Crystal record: Ta3NbAsSb3 (Cm)

This crystal was built from Nb4AsP3 (Cm; itself made from NbP by substitution) by replacing 75% of the Nb by Ta in an ordered pattern, then replacing P by Sb.

Method
We optimised the atoms and lattice with plane-wave r2SCAN in our DFT code, keeping the symmetry. For comparison we relaxed it with PBEsol (our DFT code) and the machine-learned potential PET-OMAD-S.

Computing times, on virtual CPUs of a shared AMD EPYC server
Method | k-points | One run
r2SCAN (our DFT code) | 12×12×6 | 3 min on 2 CPUs
r2SCAN (VASP) | 12×12×6 | not given
PBEsol (our DFT code) | 12×12×6 | 3.5 min on 1 CPU
MS1 (VASP) | 12×12×6 | not given
r2SCAN+SOC (our DFT code) | 12×12×6 | 2.3 min on 6 CPUs
HSE06 (our DFT code) | 11×11×6 | 1.9 min on 16 CPUs
HISS (our DFT code) | 7×7×4 | 66 s on 6 CPUs
PET-OMAD-S | n/a | under 1 s on 1 CPU
One run is the wall time to compute the 8-atom cell from scratch, at fixed geometry with those k-points, plus any analysis of its bands, orbitals and charges, which differs between methods.

The density of states is a broadened average over interpolated bands, and can be 20% or more from the value at the Fermi level itself.

Structure
The crystal is monoclinic (Cm). Its primitive cell in JSON:
{"lattice_angstrom": [[0.0, -3.6351, 0.0], [-6.3425, 1.8175, 0.0469], [2.0407, 0.0, -7.0207]], "species": ["Sb", "Sb", "Sb", "As", "Ta", "Ta", "Ta", "Nb"], "fractional": [[0.0762, 0.1524, 0.0387], [0.8306, 0.6613, 0.1665], [0.8344, 0.6687, 0.6657], [0.0865, 0.173, 0.5426], [0.5062, 0.0124, 0.2772], [0.2434, 0.4868, 0.3773], [0.5083, 0.0167, 0.7307], [0.2448, 0.4896, 0.8666]]}

Properties
Method | Formation energy (eV/atom) | Volume per atom (Å³) | Bulk modulus (GPa) | Density of states at E_F (states/eV per atom)
r2SCAN | −0.189 | 20.19 | n/a | 0.23
PBEsol | −0.191 | 19.74 | n/a | 0.24
PET-OMAD-S | −0.203 | 19.79 | 151 | n/a

It has no band gap in r2SCAN, and the states at the Fermi level are mainly Ta d and Nb d. It has none in HSE06 either.

Stability
At 0 K, PET-OMAD-S finds no imaginary vibration in a supercell of 32 atoms.